Orthorhombic In5N2PAs2 from first principles

The starting structure is that of InAs (F-43m), with 2/5 of the As replaced by N and 1/5 of the As replaced by P in one ordered arrangement.

VASP relaxed the cell in r2SCAN, with PBE PAW potentials (N, P, As, In_d), a 520 eV cutoff, Gaussian smearing of 0.1 eV. A copy was also relaxed with PBEsol (VASP) and the machine-learned potential PET-MAD-S 1.6.

Computing times, on virtual CPUs of a shared Intel Xeon server
Method | k-points | One run
r2SCAN (VASP) | 8×8×8 | not given
r2SCAN (GPAW) | 8×8×8 | 47 min on 8 CPUs
PBEsol (VASP) | 8×8×8 | not given
SCAN+rVV10 (VASP) | 8×8×8 | not given
HSE06 (VASP) | 8×8×8 | not given
PET-MAD-S 1.6 | n/a | under 1 s on 1 CPU
One run is the wall time to compute the 10-atom cell from scratch, at fixed geometry with those k-points, plus any analysis of its bands, orbitals and charges, which differs between methods. HSE06 (VASP) takes its exact exchange from every second k-point along each axis.

The formation energy's elemental references include orthorhombic P. The density of states is a broadened average over interpolated bands, and can be 20% or more from the value at the Fermi level itself.

The crystal is orthorhombic (Imm2). Its primitive cell in POSCAR format:
In5N2PAs2
1.0
-3.9534 0 0
0 0 -5.5112
1.9767 -10.0865 -2.7556
N P As In
2 1 2 5
Direct
0.209 0.7807 0.4179
0.791 0.1986 0.5821
0 0.005 0
0.6143 0.3824 0.2286
0.3857 0.611 0.7714
0.5 0.2844 0
0.1136 0.6846 0.2273
0.7163 0.9794 0.4326
0.2837 0.412 0.5674
0.8864 0.9119 0.7727

Property | Method and value
Formation energy (eV/atom) | r2SCAN gives −0.142, PBEsol gives −0.005, PET-MAD-S 1.6 gives −0.141
Volume per atom (Å³) | r2SCAN gives 21.98, PBEsol gives 21.72, PET-MAD-S 1.6 gives 21.93
Bulk modulus (GPa) | PET-MAD-S 1.6 gives 76
Density of states at E_F (states/eV per atom) | r2SCAN gives 0.02, PBEsol gives 0.04

It has no band gap in r2SCAN. It has none in HSE06 either.

At 0 K, PET-MAD-S 1.6 finds no imaginary vibration in a supercell of 80 atoms.